Relaxed structures: TaNb3VN5

Hydrostatic pressure was applied to TaNb3VN5. The atoms and the lattice relaxed at each pressure.

TaNb3VN5 (R3m), unstable to distortion according to a learned potential, relaxed in r2SCAN (VASP):
{"group": "R3m", "cell": {"a": 3.084, "c": 37.672}, "sites": [["N", "3a", 0, 0, 0.2005], ["N", "3a", 0, 0, 0.3974], ["N", "3a", 0, 0, 0.6029], ["N", "3a", 0, 0, 0.8018], ["N", "3a", 0, 0, 0.9962], ["Nb", "3a", 0, 0, 0.0991], ["Nb", "3a", 0, 0, 0.6963], ["Nb", "3a", 0, 0, 0.9022], ["Ta", "3a", 0, 0, 0.5015], ["V", "3a", 0, 0, 0.302]]}

TaNb3VN5 (R3m), unstable to distortion according to a learned potential, relaxed in PBEsol (Quantum ESPRESSO):
{"group": "R3m", "cell": {"a": 3.059, "c": 37.377}, "sites": [["N", "3a", 0, 0, 0.0038], ["N", "3a", 0, 0, 0.1989], ["N", "3a", 0, 0, 0.3966], ["N", "3a", 0, 0, 0.6022], ["N", "3a", 0, 0, 0.7991], ["Nb", "3a", 0, 0, 0.0974], ["Nb", "3a", 0, 0, 0.3032], ["Nb", "3a", 0, 0, 0.901], ["Ta", "3a", 0, 0, 0.4988], ["V", "3a", 0, 0, 0.6991]]}

TaNb3VN5 (R3m), at 2 GPa, relaxed in r2SCAN (VASP):
{"group": "R3m", "cell": {"a": 3.077, "c": 37.602}, "sites": [["N", "3a", 0, 0, 0.2005], ["N", "3a", 0, 0, 0.3975], ["N", "3a", 0, 0, 0.603], ["N", "3a", 0, 0, 0.8017], ["N", "3a", 0, 0, 0.9963], ["Nb", "3a", 0, 0, 0.0991], ["Nb", "3a", 0, 0, 0.6964], ["Nb", "3a", 0, 0, 0.9023], ["Ta", "3a", 0, 0, 0.5015], ["V", "3a", 0, 0, 0.3017]]}

TaNb3VN5 (R3m), at 2 GPa, relaxed in PBEsol (Quantum ESPRESSO):
{"group": "R3m", "cell": {"a": 3.053, "c": 37.298}, "sites": [["N", "3a", 0, 0, 0.201], ["N", "3a", 0, 0, 0.3978], ["N", "3a", 0, 0, 0.6035], ["N", "3a", 0, 0, 0.8011], ["N", "3a", 0, 0, 0.9962], ["Nb", "3a", 0, 0, 0.099], ["Nb", "3a", 0, 0, 0.6968], ["Nb", "3a", 0, 0, 0.9026], ["Ta", "3a", 0, 0, 0.5012], ["V", "3a", 0, 0, 0.3009]]}

TaNb3VN5 (R3m), at 4 GPa, relaxed in r2SCAN (VASP):
{"group": "R3m", "cell": {"a": 3.07, "c": 37.539}, "sites": [["N", "3a", 0, 0, 0.0037], ["N", "3a", 0, 0, 0.1984], ["N", "3a", 0, 0, 0.3969], ["N", "3a", 0, 0, 0.6025], ["N", "3a", 0, 0, 0.7994], ["Nb", "3a", 0, 0, 0.0976], ["Nb", "3a", 0, 0, 0.3035], ["Nb", "3a", 0, 0, 0.9009], ["Ta", "3a", 0, 0, 0.4986], ["V", "3a", 0, 0, 0.6985]]}

TaNb3VN5 (R3m), at 6 GPa, relaxed in r2SCAN (VASP):
{"group": "R3m", "cell": {"a": 3.064, "c": 37.471}, "sites": [["N", "3a", 0, 0, 0.2007], ["N", "3a", 0, 0, 0.3975], ["N", "3a", 0, 0, 0.6032], ["N", "3a", 0, 0, 0.8016], ["N", "3a", 0, 0, 0.9963], ["Nb", "3a", 0, 0, 0.099], ["Nb", "3a", 0, 0, 0.6965], ["Nb", "3a", 0, 0, 0.9024], ["Ta", "3a", 0, 0, 0.5014], ["V", "3a", 0, 0, 0.3014]]}

TaNb3VN5 (R3m), at 6 GPa, relaxed in PBEsol (Quantum ESPRESSO):
{"group": "R3m", "cell": {"a": 3.041, "c": 37.164}, "sites": [["N", "3a", 0, 0, 0.0039], ["N", "3a", 0, 0, 0.1989], ["N", "3a", 0, 0, 0.3964], ["N", "3a", 0, 0, 0.6022], ["N", "3a", 0, 0, 0.7989], ["Nb", "3a", 0, 0, 0.0973], ["Nb", "3a", 0, 0, 0.3032], ["Nb", "3a", 0, 0, 0.9011], ["Ta", "3a", 0, 0, 0.4988], ["V", "3a", 0, 0, 0.6993]]}

TaNb3VN5 (R3m), at 8 GPa, relaxed in r2SCAN (VASP):
{"group": "R3m", "cell": {"a": 3.058, "c": 37.4}, "sites": [["N", "3a", 0, 0, 0.2007], ["N", "3a", 0, 0, 0.3976], ["N", "3a", 0, 0, 0.6032], ["N", "3a", 0, 0, 0.8015], ["N", "3a", 0, 0, 0.9962], ["Nb", "3a", 0, 0, 0.099], ["Nb", "3a", 0, 0, 0.6966], ["Nb", "3a", 0, 0, 0.9025], ["Ta", "3a", 0, 0, 0.5014], ["V", "3a", 0, 0, 0.3013]]}

TaNb3VN5 (R3m), at 8 GPa, relaxed in PBEsol (Quantum ESPRESSO):
{"group": "R3m", "cell": {"a": 3.036, "c": 37.095}, "sites": [["N", "3a", 0, 0, 0.0039], ["N", "3a", 0, 0, 0.199], ["N", "3a", 0, 0, 0.3964], ["N", "3a", 0, 0, 0.6022], ["N", "3a", 0, 0, 0.7989], ["Nb", "3a", 0, 0, 0.0973], ["Nb", "3a", 0, 0, 0.3032], ["Nb", "3a", 0, 0, 0.9011], ["Ta", "3a", 0, 0, 0.4988], ["V", "3a", 0, 0, 0.6993]]}
